Relaxed structures: Sc3In2N5

In Sc3In2N5, a fraction x of the In atoms was replaced by Al. Every composition used one cell of 10 atoms with 2 of these sites, and the atoms and the lattice relaxed.

Sc3In2N5 (C2/m), relaxed in r2SCAN (VASP):
{"group": "C2/m", "cell": {"a": 10.23, "b": 4.574, "c": 7.217, "beta": 134.83}, "sites": [["In", "4i", 0.1994, 0.5, 0.7985], ["N", "2a", 0, 0, 0], ["N", "4i", 0.1038, 0.5, 0.3923], ["N", "4i", 0.1959, 0, 0.791], ["Sc", "2b", 0, 0.5, 0], ["Sc", "4i", 0.0997, 0, 0.3986]]}

Sc3Al2N5 (C2/m), relaxed in r2SCAN (VASP):
{"group": "C2/m", "cell": {"a": 9.591, "b": 4.402, "c": 6.772, "beta": 133.96}, "sites": [["Al", "4i", 0.1972, 0.5, 0.5937], ["N", "2a", 0, 0, 0], ["N", "4i", 0.0964, 0.5, 0.7791], ["N", "4i", 0.2055, 0, 0.5904], ["Sc", "2b", 0, 0.5, 0], ["Sc", "4i", 0.0985, 0, 0.7954]]}
